Computed properties of SrBiSe3 (C2/m)

This crystal was built from BaBiSe3 (C2/m) by replacing Ba by Sr.

Method
We optimised the atoms and lattice with plane-wave HSE06 in our DFT code, keeping the symmetry. We then ran the hybrid DD-PBE0+SOC (our DFT code) on the result. For comparison we relaxed it with r2SCAN (our DFT code) and the machine-learned potential PET-OMat-S.

Computing times, on virtual CPUs of a shared AMD EPYC server
Method | k-points | One run
HSE06 (our DFT code) | 3×3×2 | 65 s on 2 CPUs
r2SCAN (our DFT code) | 5×5×4 | 2.4 min on 1 CPU
GLLB-SC (GPAW) | 5×5×4 | not given
TASK (GPAW) | 5×5×4 | not given
DD-PBE0+SOC (our DFT code) | 3×3×2 | 4 min on 6 CPUs
PET-OMat-S | n/a | under 1 s on 1 CPU
One run is the wall time to compute the 10-atom cell from scratch, at fixed geometry with those k-points, plus any analysis of its bands, orbitals and charges, which differs between methods. One run of DD-PBE0+SOC (our DFT code) leaves out the run for its permittivity. Semilocal runs correct the energies, forces and stresses of HSE06 (our DFT code) for a coarse k-mesh, and a single run's time leaves them out.

DD-PBE0 is a dielectric-dependent global hybrid on PBE, whose share of exact exchange is 1/ε∞. By the cell's electronic permittivity in r2SCAN, 1/ε∞ is 10.9%. The HSE06 k-mesh is coarse, which can put its gap about 0.05 eV off.

Properties
Property | Method and value
Band gap (eV) | HSE06 gives 1.55, r2SCAN gives 1.42, DD-PBE0+SOC gives 1.04
Formation energy (eV/atom) | HSE06 gives −1.006, r2SCAN gives −1.057, PET-OMat-S gives −0.922
Volume per atom (Å³) | HSE06 gives 33.70, r2SCAN gives 32.98, PET-OMat-S gives 34.90
Bulk modulus (GPa) | PET-OMat-S gives 20
Harmonic-mean electron mass (m_e) | r2SCAN gives 0.227
Harmonic-mean hole mass (m_e) | r2SCAN gives 0.35
Shear modulus (GPa) | PET-OMat-S gives 5

In HSE06 the gap is indirect. GLLB-SC in the program GPAW disagrees on the band gap, giving 2.03 eV.

Stability
At 0 K, HSE06 finds no imaginary vibration at the zone centre.

Structure
The crystal is monoclinic (C2/m). Its primitive cell in POSCAR format:
SrBiSe3
1.0
7.9225 -2.8087 -0.0179
7.9225 2.8087 -0.0179
-2.8767 0 7.5791
Se Sr Bi
6 2 2
Direct
0.15 0.15 0.949
0.85 0.85 0.051
0.3362 0.3362 0.4474
0.6638 0.6638 0.5526
0.4607 0.4607 0.842
0.5393 0.5393 0.158
0.1282 0.1282 0.3193
0.8718 0.8718 0.6807
0.3432 0.3432 0.1223
0.6568 0.6568 0.8777

Sr has 6 Se at 3.08 to 3.32 Å; Bi has 6 Se at 2.68 to 3.41 Å.